Relaxed structures: SrPbTi2O6

One point defect at a time was put into SrPbTi2O6: O vacancy (site 1 of 6); Sr vacancy; Pb vacancy. The perfect cell has 40 atoms. Its lattice was held, and the atoms relaxed.

SrPbTi2O6 (C2/m), relaxed in HSE06:
{"group": "C2/m", "cell": {"a": 17.392, "b": 3.767, "c": 12.312, "beta": 133.79}, "sites": [["O", "4i", 0.0294, 0.5, 0.4231], ["O", "4i", 0.0404, 0, 0.8111], ["O", "4i", 0.1059, 0, 0.6321], ["O", "4i", 0.1595, 0, 0.4478], ["O", "4i", 0.2087, 0.5, 0.8738], ["O", "4i", 0.2326, 0, 0.277], ["Pb", "4i", 0.1494, 0.5, 0.9827], ["Sr", "4i", 0.1622, 0.5, 0.3177], ["Ti", "4i", 0.0327, 0, 0.3869], ["Ti", "4i", 0.1473, 0.5, 0.6756]]}

SrPbTi2O6 (started in C2/m), relaxed in PBEsol:
{"group": "P-1", "cell": {"a": 3.762, "b": 8.792, "c": 8.986, "alpha": 88.09, "beta": 77.92, "gamma": 77.64}, "sites": [["O", "2i", 0.0451, 0.1817, 0.7282], ["O", "2i", 0.1066, 0.3633, 0.4235], ["O", "2i", 0.1655, 0.5435, 0.1255], ["O", "2i", 0.2234, 0.7387, 0.8142], ["O", "2i", 0.291, 0.8715, 0.5464], ["O", "2i", 0.4728, 0.4204, 0.6341], ["Pb", "2i", 0.3389, 0.3138, 0.0084], ["Sr", "2i", 0.342, 0.002, 0.314], ["Ti", "2i", 0.0256, 0.6227, 0.326], ["Ti", "2i", 0.3533, 0.6779, 0.6156]]}

A neutral O vacancy (site 1 of 6) in SrPbTi2O6 (C2/m), 40-atom cell, relaxed in HSE06:
39
Lattice="0 7.5346 0 -0.0872 -1.8837 -8.6956 -8.8895 1.8837 -0.0874" pbc="T T T"
Sr -6.126 1.871 -8.664
Sr -6.197 5.674 -8.699
O -4.011 1.849 -7.585
O -4.106 5.691 -7.642
O -6.498 0.002 -7.095
O -6.475 3.778 -7.115
O -1.744 5.65 -6.52
O -1.712 1.888 -6.268
Pb -0.218 -0.058 -5.957
Pb -0.23 3.743 -5.96
Ti -3.483 5.66 -5.998
Ti -3.48 1.88 -5.895
O -3.769 3.798 -5.55
O -3.762 -0.029 -5.497
Ti -6.059 3.778 -5.434
Ti -6.069 7.53 -5.409
O -5.638 1.893 -5.088
O -5.649 5.651 -5.077
O -7.814 3.766 -4.806
O -7.796 7.553 -4.772
O -1.212 -0.19 -4.021
O -1.203 3.953 -4.016
O -3.315 1.887 -3.697
Ti -2.945 -0.003 -3.367
Ti -2.95 3.773 -3.353
O -5.086 3.798 -3.215
O -5.161 7.52 -3.202
Pb -8.903 7.496 -2.856
Ti -5.458 1.901 -2.849
Pb -8.71 3.743 -2.812
Ti -5.506 5.648 -2.824
O -7.198 2.007 -2.399
O -7.282 5.548 -2.42
O -2.48 3.834 -1.673
O -2.486 7.475 -1.683
O -4.896 1.884 -1.173
O -4.974 5.662 -1.136
Sr -2.789 1.871 -0.153
Sr -2.855 5.668 -0.094

A neutral O vacancy (site 1 of 6) in SrPbTi2O6 (C2/m), 40-atom cell, relaxed in PBEsol:
39
Lattice="0 7.525 0 -0.0523 -1.8812 -8.5883 -8.7872 1.8812 -0.0516" pbc="T T T"
Sr -6.063 1.867 -8.613
Sr -2.839 3.771 -8.598
O -3.992 1.843 -7.488
O -4.068 5.68 -7.53
O -6.415 3.768 -7.055
O -6.441 -0.003 -7.039
O -1.666 5.642 -6.485
O -1.64 1.885 -6.271
Pb -0.108 -0.023 -5.901
Pb -0.118 3.778 -5.905
Ti -3.391 5.65 -5.897
Ti -3.396 1.875 -5.81
O -3.712 3.789 -5.47
O -3.709 -0.029 -5.419
Ti -5.949 3.771 -5.372
Ti -5.958 7.518 -5.352
O -5.571 1.887 -5
O -5.577 5.641 -4.987
O -7.713 3.756 -4.718
O -7.691 7.533 -4.68
O -1.178 -0.166 -3.969
O -1.17 3.925 -3.964
O -3.241 1.883 -3.64
Ti -2.905 0.01 -3.284
Ti -2.904 3.753 -3.273
O -5.028 3.787 -3.151
O -5.086 7.509 -3.135
Ti -5.418 1.894 -2.801
Ti -5.458 5.639 -2.778
Pb -8.698 3.756 -2.737
Pb -0.038 5.628 -2.69
O -7.149 1.989 -2.276
O -7.222 5.546 -2.287
O -2.398 3.824 -1.59
O -2.409 7.462 -1.598
O -4.795 1.878 -1.138
O -4.859 5.651 -1.105
Sr -2.729 1.868 -0.063
Sr -6.064 7.541 -0.048

A neutral O vacancy (site 1 of 6) in SrPbTi2O6 (C2/m), 40-atom cell, relaxed in r2SCAN:
39
Lattice="0 7.5589 0 -0.0588 -1.8897 -8.632 -8.8417 1.8897 -0.0582" pbc="T T T"
Sr -6.11 1.876 -8.65
Sr -2.857 3.79 -8.648
O -4.097 5.707 -7.574
O -4.015 1.851 -7.524
O -6.475 -0.004 -7.06
O -6.454 3.789 -7.076
O -1.701 5.672 -6.505
O -1.671 1.892 -6.283
Pb -0.149 -0.031 -5.93
Pb -0.157 3.784 -5.932
Ti -3.439 5.677 -5.937
Ti -3.437 1.883 -5.845
O -3.732 -0.029 -5.45
O -3.735 3.806 -5.506
Ti -6.003 3.788 -5.392
Ti -6.011 7.552 -5.372
O -5.609 1.896 -5.033
O -5.613 5.667 -5.02
O -7.769 3.778 -4.739
O -7.746 7.565 -4.707
O -1.177 -0.174 -3.992
O -1.173 3.954 -3.989
O -3.269 1.891 -3.66
Ti -2.915 0.005 -3.314
Ti -2.918 3.775 -3.302
O -5.058 3.806 -3.173
O -5.126 7.543 -3.153
Ti -5.433 1.904 -2.815
Pb -8.714 3.767 -2.752
Ti -5.476 5.664 -2.789
Pb -0.018 5.646 -2.715
O -7.175 2.004 -2.309
O -7.25 5.566 -2.316
O -2.425 3.844 -1.617
O -2.43 7.495 -1.626
O -4.829 1.889 -1.15
O -4.895 5.676 -1.113
Sr -2.739 1.876 -0.076
Sr -6.11 7.577 -0.051

A neutral Sr vacancy in SrPbTi2O6 (C2/m), 40-atom cell, relaxed in HSE06:
39
Lattice="0 7.5346 0 -0.0872 -1.8837 -8.6956 -8.8895 1.8837 -0.0874" pbc="T T T"
Sr -3.205 0 -8.697
Sr -6.363 5.591 -8.698
O -4.175 5.552 -7.558
O -3.871 1.954 -7.508
O -6.228 -0.045 -7.219
O -6.646 3.794 -7.009
O -1.773 5.476 -6.492
O -1.606 2.003 -6.064
Pb -8.893 2.165 -6.105
Pb -0.252 3.89 -6.07
Ti -3.44 1.907 -5.85
Ti -3.488 5.6 -5.946
O -3.696 -0.034 -5.601
Ti -5.872 7.539 -5.592
Ti -6.018 3.759 -5.435
O -3.787 3.775 -5.425
O -5.529 1.877 -5.088
O -5.656 5.64 -5.087
O -7.743 7.64 -5.124
O -7.741 3.587 -4.622
O -1.097 -0.296 -3.915
O -1.027 4.024 -3.844
O -3.12 1.874 -3.634
O -3.392 5.638 -3.573
Ti -2.907 -0.019 -3.277
Ti -3.059 3.758 -3.254
O -5.111 7.546 -3.316
Pb -8.651 7.577 -3.303
O -5.172 3.73 -3.135
Ti -5.477 5.686 -2.884
Ti -5.632 1.801 -2.846
Pb -8.784 4.034 -2.759
O -7.41 5.944 -2.549
O -7.429 1.436 -2.325
O -2.526 3.732 -1.617
O -2.479 7.543 -1.618
O -5.024 1.693 -1.277
O -5.041 5.789 -1.247
Sr -3.004 5.651 -0.105

A neutral Sr vacancy in SrPbTi2O6 (C2/m), 40-atom cell, relaxed in PBEsol:
39
Lattice="0 7.525 0 -0.0523 -1.8812 -8.5883 -8.7872 1.8812 -0.0516" pbc="T T T"
Sr -2.934 3.766 -8.593
Sr -3.077 0.004 -8.521
O -3.936 1.956 -7.43
O -4.126 5.549 -7.442
O -6.23 -0.066 -7.14
O -6.619 3.793 -6.937
O -1.682 5.481 -6.462
O -1.571 1.992 -6.161
Pb -8.724 2.133 -6.051
Pb -0.129 3.853 -5.999
Ti -3.389 1.909 -5.797
Ti -3.381 5.598 -5.842
O -3.637 -0.025 -5.54
Ti -5.781 7.523 -5.515
Ti -5.928 3.762 -5.363
O -3.725 3.771 -5.359
O -5.468 1.877 -4.999
O -5.6 5.635 -4.993
O -7.651 7.634 -5.008
O -7.641 3.6 -4.53
O -1.073 -0.227 -3.874
O -1.02 3.97 -3.812
O -3.044 1.878 -3.586
O -3.303 5.635 -3.555
O -5.05 7.537 -3.256
Ti -2.887 -0.008 -3.199
Ti -3.015 3.758 -3.18
Pb -8.593 7.564 -3.179
O -5.098 3.731 -3.073
Ti -5.575 1.812 -2.796
Ti -5.434 5.67 -2.817
Pb -8.743 3.958 -2.663
O -7.317 5.943 -2.381
O -7.345 1.458 -2.189
O -2.436 3.736 -1.538
O -2.399 7.535 -1.538
O -4.902 1.693 -1.237
O -4.882 5.781 -1.201
Sr -6.203 7.448 -0.041

A neutral Sr vacancy in SrPbTi2O6 (C2/m), 40-atom cell, relaxed in r2SCAN:
39
Lattice="0 7.5589 0 -0.0588 -1.8897 -8.632 -8.8417 1.8897 -0.0582" pbc="T T T"
Sr -6.311 5.604 -8.666
Sr -3.079 -0.007 -8.583
Sr -2.978 3.779 -8.645
O -3.936 1.945 -7.461
O -4.158 5.585 -7.485
O -6.257 -0.049 -7.168
O -6.628 3.8 -6.966
O -1.726 5.498 -6.485
O -1.59 2.009 -6.144
Pb -8.8 2.161 -6.076
Pb -0.175 3.896 -6.041
Ti -3.435 5.623 -5.879
Ti -3.42 1.912 -5.821
O -3.661 -0.029 -5.553
Ti -5.836 7.561 -5.541
Ti -5.972 3.775 -5.386
O -3.753 3.785 -5.393
O -5.506 1.883 -5.027
O -5.634 5.66 -5.03
O -7.705 7.666 -5.038
O -7.705 3.612 -4.567
O -1.081 -0.258 -3.905
O -1.019 4.005 -3.837
O -3.076 1.884 -3.596
O -3.34 5.655 -3.562
O -5.075 7.569 -3.264
Ti -2.895 -0.014 -3.233
Ti -3.024 3.773 -3.208
Pb -8.637 7.604 -3.211
O -5.136 3.746 -3.096
Ti -5.591 1.816 -2.803
Ti -5.451 5.697 -2.832
Pb -8.754 4.012 -2.686
O -7.364 5.97 -2.439
O -7.381 1.454 -2.233
O -2.455 3.76 -1.565
O -2.42 7.551 -1.569
O -4.936 1.709 -1.24
O -4.945 5.796 -1.205

A neutral Pb vacancy in SrPbTi2O6 (C2/m), 40-atom cell, relaxed in HSE06:
39
Lattice="0 7.5346 0 -0.0872 -1.8837 -8.6956 -8.8895 1.8837 -0.0874" pbc="T T T"
Sr -6.117 1.897 -8.694
Sr -2.815 3.8 -8.659
O -4.003 5.701 -7.567
O -4.038 1.835 -7.541
O -6.541 -0.04 -7.179
O -6.441 3.805 -7.17
O -1.669 2.289 -6.538
O -1.687 5.147 -6.479
Ti -3.378 1.904 -5.921
Ti -3.468 5.636 -5.895
O -3.472 0.006 -5.583
O -3.923 3.741 -5.556
Pb -0.404 3.728 -5.604
Ti -6.039 3.794 -5.503
Ti -6.216 7.513 -5.488
O -5.531 5.708 -5.192
O -5.826 1.862 -5.131
O -7.856 4.188 -4.908
O -7.943 7.159 -4.893
O -1.141 0.152 -3.923
O -3.406 1.906 -3.693
O -1.266 3.636 -3.749
O -3.227 5.635 -3.704
Ti -2.82 0.011 -3.365
O -5.173 7.53 -3.314
O -5.256 3.798 -3.219
Ti -3.065 3.781 -3.208
Ti -5.468 1.849 -2.918
Pb -8.804 3.564 -2.92
Ti -5.507 5.711 -2.814
Pb -8.791 7.53 -2.823
O -7.257 1.752 -2.575
O -7.181 5.897 -2.22
O -2.606 3.779 -1.552
O -2.474 7.559 -1.63
O -4.954 1.887 -1.217
O -4.818 5.657 -1.192
Sr -2.806 1.87 -0.071
Sr -6.013 7.515 -0.083

A neutral Pb vacancy in SrPbTi2O6 (C2/m), 40-atom cell, relaxed in PBEsol:
39
Lattice="0 7.525 0 -0.0523 -1.8812 -8.5883 -8.7872 1.8812 -0.0516" pbc="T T T"
Sr -2.79 -0.01 -8.564
Sr -2.735 3.792 -8.518
O -3.975 5.672 -7.481
O -4.007 1.857 -7.446
O -6.421 -0.047 -7.12
O -6.381 3.806 -7.105
O -1.625 2.276 -6.513
O -1.651 5.171 -6.451
Ti -3.325 1.911 -5.823
Ti -3.414 5.621 -5.805
Pb -0.329 3.732 -5.575
O -3.514 0.008 -5.518
O -3.835 3.736 -5.457
Ti -5.952 3.774 -5.429
Ti -6.043 7.507 -5.429
O -5.444 5.675 -5.084
O -5.723 1.864 -5.046
O -7.726 4.146 -4.781
O -7.786 7.177 -4.809
O -1.118 0.138 -3.909
O -1.218 3.632 -3.705
O -3.335 1.898 -3.631
O -3.145 5.63 -3.635
Ti -2.792 0.01 -3.281
O -5.179 3.781 -3.15
O -5.106 7.517 -3.234
Ti -3.023 3.776 -3.132
Ti -5.4 1.848 -2.846
Pb -8.74 3.607 -2.798
Ti -5.476 5.688 -2.786
Pb -8.75 7.567 -2.778
O -7.174 1.766 -2.402
O -7.14 5.837 -2.13
O -2.377 7.563 -1.552
O -2.504 3.758 -1.478
O -4.818 1.888 -1.162
O -4.733 5.642 -1.176
Sr -5.98 7.505 -0.128
Sr -5.997 3.779 -0.039

A neutral Pb vacancy in SrPbTi2O6 (C2/m), 40-atom cell, relaxed in r2SCAN:
39
Lattice="0 7.5589 0 -0.0588 -1.8897 -8.632 -8.8417 1.8897 -0.0582" pbc="T T T"
Sr -6.1 1.908 -8.667
Sr -2.806 -0.008 -8.612
Sr -2.753 3.811 -8.574
O -4.033 1.861 -7.483
O -3.994 5.702 -7.513
O -6.496 -0.047 -7.141
O -6.428 3.826 -7.127
O -1.64 2.286 -6.531
O -1.657 5.185 -6.468
Ti -3.354 1.917 -5.861
Ti -3.439 5.649 -5.839
O -3.482 0.006 -5.55
Pb -0.347 3.742 -5.597
Ti -5.997 3.796 -5.453
O -3.869 3.755 -5.492
Ti -6.132 7.541 -5.445
O -5.767 1.87 -5.084
O -5.487 5.714 -5.125
O -7.787 4.177 -4.81
O -7.866 7.202 -4.82
O -1.111 0.146 -3.91
O -3.362 1.908 -3.655
O -1.231 3.644 -3.731
O -3.176 5.655 -3.655
Ti -2.798 0.011 -3.316
O -5.138 7.554 -3.267
O -5.222 3.802 -3.174
Ti -3.032 3.79 -3.163
Ti -5.426 1.856 -2.868
Pb -8.779 3.597 -2.828
Ti -5.487 5.721 -2.799
Pb -8.779 7.572 -2.772
O -7.213 1.76 -2.457
O -7.16 5.893 -2.161
O -2.416 7.6 -1.581
O -2.539 3.774 -1.504
O -4.867 1.898 -1.178
O -4.767 5.67 -1.181
Sr -6.018 7.542 -0.121
